Relaxed structures: Mg4TaNbO9

In Mg4TaNbO9, every Mg atom was replaced by Mn, Zn, Sr or Cd. Each began in the structure of Mg4TaNbO9, and the atoms and the lattice relaxed within its symmetry.

Mg4TaNbO9 (P3c1), relaxed in r2SCAN (VASP):
{"group": "P3c1", "cell": {"a": 5.151, "c": 14.008}, "sites": [["Mg", "2b", "1/3", "2/3", 0.0153], ["Mg", "2b", "1/3", "2/3", 0.3096], ["Mg", "2c", "2/3", "1/3", 0.1914], ["Mg", "2c", "2/3", "1/3", 0.483], ["Nb", "2a", 0, 0, 0.1409], ["O", "6d", 0.0289, 0.3476, 0.9159], ["O", "6d", 0.2898, 0.0001, 0.2503], ["O", "6d", 0.3478, 0.0288, 0.5849], ["Ta", "2a", 0, 0, 0.3564]]}

Mn4TaNbO9 (P3c1), spin-polarized, relaxed in PBEsol (VASP):
{"group": "P3c1", "cell": {"a": 5.285, "c": 14.182}, "sites": [["Mn", "2b", "1/3", "2/3", 0.0191], ["Mn", "2b", "1/3", "2/3", 0.3042], ["Mn", "2c", "2/3", "1/3", 0.1958], ["Mn", "2c", "2/3", "1/3", 0.4802], ["Nb", "2a", 0, 0, 0.1408], ["O", "6d", 0.0274, 0.3393, 0.9159], ["O", "6d", 0.2803, 0.0003, 0.2504], ["O", "6d", 0.34, 0.0271, 0.5849], ["Ta", "2a", 0, 0, 0.3566]]}

Zn4TaNbO9 (P3c1), relaxed in PBEsol (VASP):
{"group": "P3c1", "cell": {"a": 5.172, "c": 14.126}, "sites": [["Nb", "2a", 0, 0, 0.1391], ["O", "6d", 0.0221, 0.342, 0.9165], ["O", "6d", 0.2859, 0.0003, 0.2504], ["O", "6d", 0.3419, 0.0218, 0.5844], ["Ta", "2a", 0, 0, 0.3582], ["Zn", "2b", "1/3", "2/3", 0.015], ["Zn", "2b", "1/3", "2/3", 0.3007], ["Zn", "2c", "2/3", "1/3", 0.2001], ["Zn", "2c", "2/3", "1/3", 0.4832]]}

Sr4TaNbO9 (P3c1), relaxed in PBEsol (VASP):
{"group": "P3c1", "cell": {"a": 5.881, "c": 15.102}, "sites": [["Nb", "2a", 0, 0, 0.1477], ["O", "6d", 0.0465, 0.3131, 0.9089], ["O", "6d", 0.2501, 0.002, 0.2506], ["O", "6d", 0.3114, 0.0453, 0.5918], ["Sr", "2b", "1/3", "2/3", 0.0282], ["Sr", "2b", "1/3", "2/3", 0.301], ["Sr", "2c", "2/3", "1/3", 0.1985], ["Sr", "2c", "2/3", "1/3", 0.4696], ["Ta", "2a", 0, 0, 0.351]]}

Cd4TaNbO9 (P3c1), relaxed in PBEsol (VASP):
{"group": "P3c1", "cell": {"a": 5.553, "c": 14.581}, "sites": [["Cd", "2b", "1/3", "2/3", 0.0204], ["Cd", "2b", "1/3", "2/3", 0.3005], ["Cd", "2c", "2/3", "1/3", 0.2002], ["Cd", "2c", "2/3", "1/3", 0.4778], ["Nb", "2a", 0, 0, 0.142], ["O", "6d", 0.03, 0.324, 0.9129], ["O", "6d", 0.2621, 0.0004, 0.2503], ["O", "6d", 0.3235, 0.0296, 0.588], ["Ta", "2a", 0, 0, 0.3555]]}

Mn4TaNbO9 (P3c1), held on the lattice of Mg4TaNbO9, spin-polarized, relaxed in r2SCAN (VASP):
{"group": "P3c1", "cell": {"a": 5.151, "c": 14.008}, "sites": [["Mn", "2b", "1/3", "2/3", 0.0187], ["Mn", "2b", "1/3", "2/3", 0.3061], ["Mn", "2c", "2/3", "1/3", 0.194], ["Mn", "2c", "2/3", "1/3", 0.4811], ["Nb", "2a", 0, 0, 0.1407], ["O", "6d", 0.0286, 0.3443, 0.9159], ["O", "6d", 0.2824, 0, 0.2502], ["O", "6d", 0.3457, 0.0282, 0.5848], ["Ta", "2a", 0, 0, 0.3567]]}

Mn4TaNbO9 (P3c1), held on the lattice of Mg4TaNbO9, spin-polarized, relaxed in PBEsol (VASP):
{"group": "P3c1", "cell": {"a": 5.158, "c": 13.992}, "sites": [["Mn", "2b", "1/3", "2/3", 0.0194], ["Mn", "2b", "1/3", "2/3", 0.3056], ["Mn", "2c", "2/3", "1/3", 0.1942], ["Mn", "2c", "2/3", "1/3", 0.4807], ["Nb", "2a", 0, 0, 0.1407], ["O", "6d", 0.0282, 0.3456, 0.9164], ["O", "6d", 0.2833, 0, 0.2502], ["O", "6d", 0.3468, 0.0279, 0.5842], ["Ta", "2a", 0, 0, 0.3569]]}
